Relaxed structures: Au

The outermost plane of Au on both faces of a (111) film of Au was replaced by Fe, Mo or In. The film has 9 atoms in its cell. They relaxed, at the in-plane lattice that an earlier step gave it.

A (111) film of Au, about 9 Å thick, relaxed in PBE (VASP):
9
Lattice="4.6648 0 0 -2.3324 4.0398 0 0 0 20.6255" pbc="T T F"
Au 2.332 1.347 6.83
Au 0 2.693 7.303
Au 0 0 8.157
Au 2.332 1.347 9.585
Au 0 2.693 10.313
Au 0 0 11.041
Au 2.332 1.347 12.468
Au 0 2.693 13.323
Au 0 0 13.795

A (111) film of Au, about 9 Å thick, with Fe for the outermost Au, spin-polarized, relaxed in PBE (VASP):
9
Lattice="4.6648 0 0 -2.3324 4.0398 0 0 0 19.9735" pbc="T T F"
Fe 2.332 1.347 7.021
Au 0 2.693 6.972
Au 0 0 7.107
Au 2.332 1.347 9.611
Au 0 2.693 9.987
Au 0 0 10.362
Au 2.332 1.347 12.867
Fe 0 0 12.953
Au 0 2.693 13.001

A (111) film of Au, about 9 Å thick, with Mo for the outermost Au, spin-polarized, relaxed in PBE (VASP):
9
Lattice="4.6648 0 0 -2.3324 4.0398 0 0 0 19.9735" pbc="T T F"
Au 0 0 6.735
Au 0 2.693 7.118
Mo 2.332 1.347 7.774
Au 0 0 9.435
Au 0 2.693 9.987
Au 2.332 1.347 10.539
Mo 0 0 12.2
Au 0 2.693 12.855
Au 2.332 1.347 13.239

A (111) film of Au, about 9 Å thick, with In for the outermost Au, relaxed in PBE (VASP):
9
Lattice="4.6648 0 0 -2.3324 4.0398 0 0 0 19.9735" pbc="T T F"
In 2.332 1.347 6.213
Au 0 2.693 6.966
Au 0 0 7.967
Au 2.332 1.347 9.124
Au 0 2.693 9.987
Au 0 0 10.849
Au 2.332 1.347 12.006
Au 0 2.693 13.008
In 0 0 13.76
